Relaxed structures: MoN

In MoN, one Mo atom in 18 was replaced by Si, Ga or Ir. All runs used one cell of 36 atoms, in which the atoms and the lattice relaxed.

Si substituting for Mo in MoN (P3m1), 1 in 18, relaxed in r2SCAN:
{"group": "R3m", "cell": {"a": 8.574, "c": 16.959}, "sites": [["Mo", "3a", 0, 0, 0.1665], ["Mo", "3a", 0, 0, 0.332], ["Mo", "3a", 0, 0, 0.5006], ["Mo", "3a", 0, 0, 0.6686], ["Mo", "3a", 0, 0, 0.8346], ["Mo", "18c", 0.0001, 0.3318, 0.6665], ["Mo", "18c", 0.001, 0.3343, 0.4999], ["N", "9b", 0.1038, 0.2076, 0.0767], ["N", "9b", 0.1054, 0.2108, 0.9201], ["N", "9b", 0.1089, 0.5545, 0.9146], ["N", "9b", 0.1095, 0.5548, 0.4172], ["N", "9b", 0.1111, 0.2222, 0.4188], ["N", "9b", 0.1111, 0.2222, 0.5845], ["Si", "3a", 0, 0, 0.0033]]}

Si substituting for Mo in MoN (P3m1), 1 in 18, relaxed in PBEsol:
{"group": "R3m", "cell": {"a": 8.524, "c": 16.87}, "sites": [["Mo", "3a", 0, 0, 0.1665], ["Mo", "3a", 0, 0, 0.3323], ["Mo", "3a", 0, 0, 0.5006], ["Mo", "3a", 0, 0, 0.6682], ["Mo", "3a", 0, 0, 0.8339], ["Mo", "18c", 0.0002, 0.3328, 0.8333], ["Mo", "18c", 0.0017, 0.3347, 0.3332], ["N", "9b", 0.105, 0.2101, 0.0783], ["N", "9b", 0.1059, 0.2119, 0.9194], ["N", "9b", 0.1093, 0.5546, 0.915], ["N", "9b", 0.1095, 0.5547, 0.4168], ["N", "9b", 0.111, 0.5555, 0.2511], ["N", "9b", 0.1111, 0.2222, 0.4187], ["Si", "3a", 0, 0, 0.0018]]}

Si substituting for Mo in MoN (P3m1), 1 in 18, relaxed in HSE06:
{"group": "R3m", "cell": {"a": 8.515, "c": 16.814}, "sites": [["Mo", "3a", 0, 0, 0.1659], ["Mo", "3a", 0, 0, 0.3313], ["Mo", "3a", 0, 0, 0.5007], ["Mo", "3a", 0, 0, 0.6687], ["Mo", "3a", 0, 0, 0.8343], ["Mo", "18c", 0.0014, 0.3346, 0.3332], ["Mo", "18c", 0.0016, 0.3346, 0.5], ["N", "9b", 0.1035, 0.2069, 0.076], ["N", "9b", 0.1045, 0.2089, 0.9213], ["N", "9b", 0.1085, 0.5542, 0.9143], ["N", "9b", 0.1091, 0.5545, 0.4172], ["N", "9b", 0.111, 0.222, 0.4193], ["N", "9b", 0.1111, 0.2221, 0.5848], ["Si", "3a", 0, 0, 0.0012]]}

Ga substituting for Mo in MoN (P3m1), 1 in 18, relaxed in r2SCAN:
{"group": "R3m", "cell": {"a": 8.585, "c": 17.054}, "sites": [["Ga", "3a", 0, 0, 0.9992], ["Mo", "3a", 0, 0, 0.1663], ["Mo", "3a", 0, 0, 0.3325], ["Mo", "3a", 0, 0, 0.5005], ["Mo", "3a", 0, 0, 0.667], ["Mo", "3a", 0, 0, 0.8326], ["Mo", "18c", 0.0004, 0.3334, 0.1668], ["Mo", "18c", 0.0032, 0.3349, 0.3335], ["N", "9b", 0.1102, 0.5551, 0.4145], ["N", "9b", 0.1106, 0.2211, 0.4195], ["N", "9b", 0.1108, 0.5554, 0.2512], ["N", "9b", 0.1108, 0.2216, 0.9127], ["N", "9b", 0.1109, 0.5554, 0.7523], ["N", "9b", 0.1111, 0.2222, 0.2498]]}

Ga substituting for Mo in MoN (P3m1), 1 in 18, relaxed in PBEsol:
{"group": "R3m", "cell": {"a": 8.535, "c": 16.965}, "sites": [["Ga", "3a", 0, 0, 0.9992], ["Mo", "3a", 0, 0, 0.1663], ["Mo", "3a", 0, 0, 0.3327], ["Mo", "3a", 0, 0, 0.5007], ["Mo", "3a", 0, 0, 0.667], ["Mo", "3a", 0, 0, 0.8325], ["Mo", "18c", 0.0005, 0.3336, 0.1667], ["Mo", "18c", 0.003, 0.3344, 0.3335], ["N", "9b", 0.11, 0.555, 0.7526], ["N", "9b", 0.1101, 0.555, 0.4147], ["N", "9b", 0.1105, 0.2211, 0.4193], ["N", "9b", 0.1108, 0.5554, 0.2513], ["N", "9b", 0.111, 0.5555, 0.5792], ["N", "9b", 0.1111, 0.2222, 0.2497]]}

Ga substituting for Mo in MoN (P3m1), 1 in 18, relaxed in HSE06:
{"group": "R3m", "cell": {"a": 8.523, "c": 16.925}, "sites": [["Ga", "3a", 0, 0, 0.9991], ["Mo", "3a", 0, 0, 0.1659], ["Mo", "3a", 0, 0, 0.332], ["Mo", "3a", 0, 0, 0.5004], ["Mo", "3a", 0, 0, 0.6667], ["Mo", "3a", 0, 0, 0.8328], ["Mo", "18c", 0.0002, 0.3334, 0.1668], ["Mo", "18c", 0.0038, 0.3349, 0.3336], ["N", "9b", 0.1105, 0.221, 0.4202], ["N", "9b", 0.1105, 0.5553, 0.2513], ["N", "9b", 0.1106, 0.5553, 0.4141], ["N", "9b", 0.1107, 0.2214, 0.9128], ["N", "9b", 0.1109, 0.5554, 0.7519], ["N", "9b", 0.111, 0.2219, 0.2498]]}

Ir substituting for Mo in MoN (P3m1), 1 in 18, relaxed in r2SCAN:
36
Lattice="-4.2951 -2.479 5.7285 0 4.9586 5.7288 -4.2951 2.479 -5.7285" pbc="T T T"
Ir -4.3 2.477 -5.298
Mo -4.3 2.482 -2.775
N -5.719 1.66 -1.382
N -2.881 1.66 -1.382
N -4.3 4.117 -1.375
Mo -4.3 2.478 0.059
N -5.738 1.65 1.416
N -2.862 1.65 1.416
N -4.3 4.139 1.42
Mo -5.704 0.014 2.829
Mo -2.897 0.014 2.829
Mo -7.137 2.498 2.829
Mo -1.464 2.498 2.829
Mo -5.734 4.929 2.829
Mo -2.866 4.929 2.829
Mo -4.3 2.48 2.892
N -4.3 -0.778 4.133
N -7.122 4.11 4.131
N -1.478 4.11 4.131
N -5.726 1.657 4.29
N -2.875 1.657 4.29
N -4.3 4.125 4.294
Mo -5.729 -0.007 5.684
Mo -2.872 -0.007 5.684
Mo -7.167 2.484 5.685
Mo -1.434 2.484 5.685
Mo -5.739 4.958 5.685
Mo -2.862 4.958 5.685
Mo -4.3 2.479 5.762
N -5.731 1.653 7.109
N -2.869 1.653 7.109
N -4.3 4.131 7.113
N -4.3 -0.715 7.273
N -7.064 4.076 7.263
N -1.537 4.076 7.263
Mo -4.3 2.481 8.618

Ir substituting for Mo in MoN (P3m1), 1 in 18, relaxed in PBEsol:
36
Lattice="-4.2686 -2.4644 5.6919 0 4.9289 5.692 -4.2686 2.4643 -5.6919" pbc="T T T"
Ir -4.274 2.464 -5.298
Mo -4.274 2.465 -2.763
N -5.685 1.649 -1.382
N -2.862 1.649 -1.382
N -4.274 4.094 -1.381
Mo -4.274 2.464 0.056
N -5.704 1.639 1.406
N -2.844 1.639 1.406
N -4.274 4.115 1.406
Mo -5.672 0.013 2.812
Mo -2.875 0.013 2.812
Mo -7.096 2.479 2.812
Mo -1.452 2.479 2.812
Mo -5.698 4.901 2.812
Mo -2.85 4.901 2.812
Mo -4.274 2.464 2.874
N -4.274 -0.775 4.119
N -7.079 4.084 4.119
N -1.468 4.084 4.119
N -5.689 1.647 4.266
N -2.858 1.647 4.266
N -4.274 4.099 4.266
Mo -5.692 -0.006 5.649
Mo -2.856 -0.006 5.649
Mo -7.123 2.472 5.649
Mo -1.425 2.472 5.649
Mo -5.704 4.928 5.649
Mo -2.843 4.928 5.649
Mo -4.274 2.464 5.73
N -5.698 1.642 7.074
N -2.849 1.642 7.074
N -4.274 4.109 7.075
N -4.274 -0.715 7.214
N -7.027 4.054 7.213
N -1.521 4.054 7.213
Mo -4.274 2.465 8.568

Ir substituting for Mo in MoN (P3m1), 1 in 18, relaxed in HSE06:
36
Lattice="-4.2629 -2.462 5.6882 0 4.9237 5.688 -4.2629 2.462 -5.6882" pbc="T T T"
Ir -4.268 2.464 -5.232
Mo -4.268 2.46 -2.742
N -5.673 1.65 -1.358
N -2.863 1.65 -1.358
N -4.268 4.085 -1.364
Mo -4.268 2.462 0.067
N -5.693 1.638 1.413
N -2.843 1.638 1.413
N -4.268 4.108 1.409
Mo -5.658 0.015 2.806
Mo -2.878 0.015 2.806
Mo -7.082 2.481 2.805
Mo -1.454 2.481 2.805
Mo -5.691 4.888 2.806
Mo -2.845 4.888 2.806
Mo -4.268 2.461 2.874
N -4.268 -0.775 4.098
N -7.07 4.079 4.1
N -1.466 4.079 4.1
N -5.684 1.644 4.254
N -2.852 1.644 4.254
N -4.268 4.098 4.25
Mo -5.692 0.001 5.641
Mo -2.844 0.001 5.641
Mo -7.111 2.46 5.64
Mo -1.425 2.46 5.64
Mo -5.686 4.926 5.641
Mo -2.85 4.926 5.641
Mo -4.268 2.462 5.724
N -5.682 1.646 7.055
N -2.854 1.646 7.055
N -4.268 4.094 7.052
N -4.268 -0.699 7.204
N -7.01 4.044 7.215
N -1.526 4.044 7.215
Mo -4.268 2.461 8.559
